Relaxed structures: PtNiSi

In strained PtNiSi, one Ni atom in 8 was replaced by Co or Pd. All runs used one cell of 24 atoms, in which the atoms and the lattice normal to the strained plane relaxed.

PtNiSi (Imm2), under +3% of biaxial strain in the (110) plane, relaxed in PBEsol (VASP):
{"group": "Imm2", "cell": {"a": 3.727, "b": 3.99, "c": 5.642}, "sites": [["Ni", "2b", 0, 0.5, 0.7539], ["Pt", "2b", 0, 0.5, 0.2434], ["Si", "2a", 0, 0, 0.0026]]}

Co substituting for Ni in PtNiSi (Imm2), under +3% of biaxial strain in the (110) plane, 1 in 8, relaxed in PBEsol (VASP):
24
Lattice="0 0 -7.4399 -5.6423 3.9897 -3.72 5.6423 3.9897 3.72" pbc="T T T"
Pt -4.189 3.99 -9.3
Pt -1.372 2.003 -7.449
Si -0.015 3.99 -7.434
Pt -1.372 5.976 -7.449
Si 2.802 1.995 -5.58
Pt -4.195 3.99 -5.58
Ni -1.439 3.99 -5.58
Pt 1.451 3.99 -5.58
Si 2.802 5.984 -5.58
Pt -1.372 2.003 -3.711
Ni 1.388 1.994 -3.716
Si -0.015 3.99 -3.726
Si 5.61 3.99 -3.705
Pt -1.372 5.976 -3.711
Ni 1.388 5.985 -3.716
Si 2.823 2.02 -1.86
Ni -1.431 3.99 -1.86
Pt 1.438 3.99 -1.86
Co 4.218 3.99 -1.86
Si 2.823 5.96 -1.86
Ni 1.388 1.994 -0.004
Si 5.61 3.99 -0.015
Ni 1.388 5.985 -0.004
Ni 4.209 3.99 1.86

Pd substituting for Ni in PtNiSi (Imm2), under +3% of biaxial strain in the (110) plane, 1 in 8, relaxed in PBEsol (VASP):
24
Lattice="0 0 -7.54 -5.6423 3.9897 -3.77 5.6423 3.9897 3.77" pbc="T T T"
Pt -4.196 3.99 -9.425
Pt -1.382 2.017 -7.564
Pt -1.382 5.962 -7.564
Si -5.628 3.99 -7.497
Si -0.008 3.99 -7.538
Si -2.845 2.024 -5.655
Si 2.793 1.995 -5.655
Pt -4.182 3.99 -5.655
Ni -1.419 3.99 -5.655
Pt 1.438 3.99 -5.655
Si -2.845 5.955 -5.655
Si 2.793 5.985 -5.655
Ni 1.392 1.996 -3.768
Si -5.628 3.99 -3.813
Si -0.008 3.99 -3.772
Ni 1.392 5.984 -3.768
Pt -1.382 2.017 -3.746
Pt -1.382 5.962 -3.746
Ni -1.429 3.99 -1.885
Pt 1.418 3.99 -1.885
Pd 4.216 3.99 -1.885
Ni 1.392 1.996 -0.002
Ni 1.392 5.984 -0.002
Ni 4.206 3.99 1.885
